LuYAl2O6 (P4/mmm)

LuYAl2O6 was modelled from LaYAl2O6 (P4/mmm; itself made from LaAlO3 by substitution) by replacing La by Lu.

We optimised the atoms and lattice with plane-wave PBE in our DFT code, keeping the symmetry. We then ran the hybrid HSE06@PBE (GPAW) on the result. For comparison we relaxed it with the machine-learned potential MACE-MPA-0.

Computing times, on virtual CPUs of a shared Intel Xeon (Granite Rapids) server
Method | k-points | One run
PBE (our DFT code) | 8×8×4 | 31 s on 1 CPU
r2SCAN (our DFT code) | 8×8×4 | 36 s on 1 CPU
HSE06@PBE (GPAW) | 5×5×2 | not given
MACE-MPA-0 | n/a | under 1 s on 1 CPU
One run is the wall time to compute the 10-atom cell from scratch, at fixed geometry with those k-points, plus any analysis of its bands, orbitals and charges, which differs between methods.

A machine-learned potential finds that this structure, once disturbed, distorts and gains at least 186 meV per atom. The HSE06@PBE k-mesh misses a band edge, which was reached by a step of 0.10 eV along the PBE bands.

data_LuYAl2O6
_symmetry_space_group_name_H-M 'P4/mmm'
_symmetry_Int_Tables_number 123
_cell_length_a 3.703
_cell_length_b 3.703
_cell_length_c 7.405
_cell_angle_alpha 90
_cell_angle_beta 90
_cell_angle_gamma 90
loop_
_atom_site_label
_atom_site_fract_x
_atom_site_fract_y
_atom_site_fract_z
O1 0 0.5 0.2515
O2 0 0 0
O3 0 0 0.5
Al1 0 0 0.2511
Y1 0.5 0.5 0
Lu1 0.5 0.5 0.5

Property | Method and value
Band gap (eV) | PBE gives 2.96, HSE06@PBE gives 4.76
Formation energy (eV/atom) | PBE gives −3.105, MACE-MPA-0 gives −3.322
Volume per atom (Å³) | PBE gives 10.15, MACE-MPA-0 gives 10.00
Bulk modulus (GPa) | MACE-MPA-0 gives 197
Harmonic-mean electron mass (m_e) | PBE gives 0.467
Harmonic-mean hole mass (m_e) | PBE gives 0.75

In PBE the gap is indirect; the valence edge is mainly O p; the conduction edge is mainly Y d and Lu d.

At 0 K, MACE-MPA-0 finds it unstable, with imaginary vibration at the zone centre (down to 95i cm⁻¹).